Relaxed structures: CaWO4

In CaWO4, a fraction x of the Ca atoms was replaced by Zn. Every composition used one cell of 12 atoms with 2 of these sites, and the atoms and the lattice relaxed.

CaWO4 (I41/a), relaxed in HSE06 (VASP):
{"group": "I4_1/a", "origin": 2, "cell": {"a": 5.272, "c": 11.416}, "sites": [["Ca", "4a", 0, 0.25, 0.125], ["O", "16f", 0.1509, 0.0092, 0.7104], ["W", "4b", 0, 0.25, 0.625]]}

CaZnW2O8 (I-4), unstable to distortion according to a learned potential, relaxed in PBEsol (VASP):
{"group": "I-4", "cell": {"a": 5.113, "c": 10.81}, "sites": [["Ca", "2c", 0, 0.5, 0.25], ["O", "8g", 0.1575, 0.7487, 0.8433], ["O", "8g", 0.1743, 0.2431, 0.4114], ["W", "2b", 0, 0, 0.5], ["W", "2d", 0, 0.5, 0.75], ["Zn", "2a", 0, 0, 0]]}

CaZnW2O8 (I-4), unstable to distortion according to a learned potential, relaxed in r2SCAN (VASP):
{"group": "I-4", "cell": {"a": 5.124, "c": 10.945}, "sites": [["Ca", "2a", 0, 0, 0], ["O", "8g", 0.1557, 0.7515, 0.5915], ["O", "8g", 0.1723, 0.2554, 0.1635], ["W", "2b", 0, 0, 0.5], ["W", "2c", 0, 0.5, 0.25], ["Zn", "2d", 0, 0.5, 0.75]]}

ZnWO4 (I41/a), unstable to distortion according to a learned potential, relaxed in HSE06 (VASP):
{"group": "I4_1/a", "origin": 2, "cell": {"a": 4.82, "c": 11.93}, "sites": [["O", "16f", 0.2145, 0.006, 0.6987], ["W", "4b", 0, 0.25, 0.625], ["Zn", "4a", 0, 0.25, 0.125]]}
